Relaxed structures: La2PbHfO6

Biaxial strain was applied to La2PbHfO6 in the (0001) plane. Positive strain is tensile. Indices refer to the conventional cell of the ordered crystal (R-3). The atoms and the rest of the lattice relaxed, so that the only stress is the imposed one.

La2PbHfO6 (R-3), -1.5% biaxial strain in the (0001) plane, relaxed in PBE (VASP):
{"group": "R-3", "cell": {"a": 6.113, "c": 15.061}, "sites": [["Hf", "3a", 0, 0, 0], ["La", "6c", 0, 0, 0.2222], ["O", "18f", 0.0093, 0.2736, 0.0859], ["Pb", "3b", 0, 0, 0.5]]}

La2PbHfO6 (R-3), +1.5% biaxial strain in the (0001) plane, relaxed in PBE (VASP):
{"group": "R-3", "cell": {"a": 6.299, "c": 14.772}, "sites": [["Hf", "3a", 0, 0, 0], ["La", "6c", 0, 0, 0.2216], ["O", "18f", 0.0045, 0.7369, 0.0873], ["Pb", "3b", 0, 0, 0.5]]}

La2PbHfO6 (R-3), +3% biaxial strain in the (0001) plane, relaxed in PBE (VASP):
{"group": "R-3", "cell": {"a": 6.392, "c": 14.68}, "sites": [["Hf", "3a", 0, 0, 0], ["La", "6c", 0, 0, 0.2207], ["O", "18f", 0.0026, 0.7383, 0.088], ["Pb", "3b", 0, 0, 0.5]]}

La2PbHfO6 (R-3), +3% biaxial strain in the (0001) plane, other dimensions held, relaxed in PBE (VASP):
{"group": "R-3", "cell": {"a": 6.392, "c": 14.897}, "sites": [["Hf", "3a", 0, 0, 0], ["La", "6c", 0, 0, 0.2186], ["O", "18f", 0.0011, 0.7383, 0.0878], ["Pb", "3b", 0, 0, 0.5]]}
